Relaxed structures: InVSe4

A uniaxial stress strained InVSe4 along [010]. Positive strain is tensile. Indices refer to the conventional cell of the ordered crystal (P21/c). The atoms and the rest of the lattice relaxed, so that the only stress is the imposed one.

InVSe4 (P21/c), -1% uniaxial strain along [010], spin-polarized, relaxed in PBEsol (VASP):
{"group": "P2_1/c", "cell": {"a": 6.282, "b": 6.282, "c": 6.377, "beta": 91.76}, "sites": [["In", "2a", 0, 0, 0], ["Se", "4e", 0.1432, 0.1032, 0.6023], ["Se", "4e", 0.4019, 0.6433, 0.6459], ["V", "2d", 0.5, 0, 0.5]]}

InVSe4 (P21/c), -0.5% uniaxial strain along [010], spin-polarized, relaxed in PBEsol (VASP):
{"group": "P2_1/c", "cell": {"a": 6.274, "b": 6.313, "c": 6.369, "beta": 91.79}, "sites": [["In", "2a", 0, 0, 0], ["Se", "4e", 0.1428, 0.6035, 0.1019], ["Se", "4e", 0.402, 0.1438, 0.1459], ["V", "2d", 0.5, 0, 0.5]]}

InVSe4 (P21/c), +0.5% uniaxial strain along [010], spin-polarized, relaxed in PBEsol (VASP):
{"group": "P2_1/c", "cell": {"a": 6.259, "b": 6.377, "c": 6.353, "beta": 91.8}, "sites": [["In", "2a", 0, 0, 0], ["Se", "4e", 0.1422, 0.104, 0.6012], ["Se", "4e", 0.4021, 0.6449, 0.6457], ["V", "2d", 0.5, 0, 0.5]]}

InVSe4 (P21/c), +1% uniaxial strain along [010], spin-polarized, relaxed in PBEsol (VASP):
{"group": "P2_1/c", "cell": {"a": 6.252, "b": 6.409, "c": 6.345, "beta": 91.8}, "sites": [["In", "2a", 0, 0, 0], ["Se", "4e", 0.1419, 0.1043, 0.6009], ["Se", "4e", 0.4022, 0.6454, 0.6457], ["V", "2d", 0.5, 0, 0.5]]}

InVSe4 (P21/c), +1% uniaxial strain along [010], other dimensions held, spin-polarized, relaxed in PBEsol (VASP):
{"group": "P2_1/c", "cell": {"a": 6.266, "b": 6.409, "c": 6.361, "beta": 91.81}, "sites": [["In", "2a", 0, 0, 0], ["Se", "4e", 0.1419, 0.1039, 0.6008], ["Se", "4e", 0.4023, 0.6453, 0.646], ["V", "2d", 0.5, 0, 0.5]]}
